Tetragonal LiAgSr2Te2F2 from first principles

LiAgSr2Te2F2 was built from AgPbTeF (P4/nmm) by replacing 50% of the Ag by Li in an ordered pattern, then replacing Pb by Sr.

Structure relaxed by PBEsol in the program VASP. Also run on that structure: LMBJ (VASP). Relaxed separately: the hybrid HSE06 (VASP) and the machine-learned potential PET-MAD-S 1.6.

Computing times, on virtual CPUs of a shared Intel Xeon server
Method | k-points | One run
PBEsol (VASP) | 6×6×3 | 2.1 min on 1 CPU
LMBJ (VASP) | 6×6×3 | 2.9 min on 1 CPU
r2SCAN (VASP) | 6×6×3 | 3.3 min on 2 CPUs
DD-r2SCANH (VASP) | 3×3×2 | 3.8 min on 2 CPUs
HSE06 (VASP) | 4×4×2 | 2.4 min on 16 CPUs
PET-MAD-S 1.6 | n/a | under 1 s on 1 CPU
One run is the wall time to compute the 8-atom cell from scratch, at fixed geometry with those k-points, plus any analysis of its bands, orbitals and charges, which differs between methods. One run of DD-r2SCANH (VASP) leaves out the run for its permittivity. Semilocal runs correct the energies, forces and stresses of HSE06 (VASP) for a coarse k-mesh, and a single run's time leaves them out.

Spin-orbit coupling is left out of the properties listed below, though the crystal holds Te. LMBJ is a local form of the modified Becke-Johnson model potential for band gaps. The HSE06 k-mesh is coarse, which can put its gap about 0.05 eV off.

The crystal is tetragonal (P-4m2). Its primitive cell in extended XYZ format, in Å:
8
Lattice="0 -4.2963 0 4.2963 0 0 0 0 9.394" pbc="T T T"
F 0 0 4.697
F 2.148 -2.148 4.697
Ag 0 0 0
Li 2.148 -2.148 0
Te 2.148 0 7.604
Te 0 -2.148 1.79
Sr 2.148 0 3.402
Sr 0 -2.148 5.992

Sr has 4 F at 2.51 Å.

Property | PBEsol | HSE06 | PET-MAD-S 1.6 | LMBJ
Band gap (eV) | 1.91 | 2.81 | n/a | 3.10
Formation energy (eV/atom) | −2.147 | −2.292 | −2.385 | n/a
Volume per atom (Å³) | 21.67 | 22.59 | 22.52 | n/a
Bulk modulus (GPa) | 49 | n/a | 48 | n/a
Harmonic-mean electron mass (m_e) | 0.231 | n/a | n/a | 0.357
Harmonic-mean hole mass (m_e) | 0.46 | n/a | n/a | 0.67
Shear modulus (GPa) | 25 | n/a | 24 | n/a
Debye temperature from elasticity (K) | 249 | n/a | 247 | n/a
Highest TO phonon at Γ (cm⁻¹) | 326 | n/a | 322 | n/a

In PBEsol the gap is direct; the valence edge is mainly Te p and Ag d; the conduction edge is mainly Te s and Ag s.

At 0 K, PBEsol finds no imaginary vibration at the zone centre.